Relaxed structures: Bi2Te2Se

In a sheet of Bi2Te2Se, every Bi atom was replaced by P, Y or Au. Each began in the structure of Bi2Te2Se, and the atoms and the in-plane lattice relaxed within its symmetry.

A sheet of P2Te2Se, unstable to distortion according to a learned potential, relaxed in PBEsol (Quantum ESPRESSO):
5
Lattice="3.7799 0 0 -1.89 3.2735 0 0 0 18.8739" pbc="T T F"
Te 0 2.182 6.308
P 1.89 1.091 7.873
Se 0 0 9.437
P 0 2.182 11.001
Te 1.89 1.091 12.566

A sheet of Y2Te2Se, relaxed in PBEsol (Quantum ESPRESSO):
5
Lattice="4.1991 0 0 -2.0996 3.6365 0 0 0 19.9661" pbc="T T F"
Te 0 2.424 6.546
Y 2.1 1.212 8.205
Se 0 0 9.983
Y 0 2.424 11.761
Te 2.1 1.212 13.42

A sheet of Au2Te2Se, unstable to distortion according to a learned potential, relaxed in PBEsol (Quantum ESPRESSO):
5
Lattice="3.8646 0 0 -1.9323 3.3468 0 0 0 19.8474" pbc="T T F"
Te 0 2.231 6.779
Au 1.932 1.116 8.312
Se 0 0 9.924
Au 0 2.231 11.536
Te 1.932 1.116 13.069

A sheet of Au2Te2Se, held on the lattice of Bi2Te2Se, relaxed in PBEsol (Quantum ESPRESSO):
5
Lattice="4.2631 0 0 -2.1315 3.6919 0 0 0 20.212" pbc="T T F"
Te 0 2.461 7.461
Au 2.132 1.231 8.63
Se 0 0 10.106
Au 0 2.461 11.582
Te 2.132 1.231 12.751
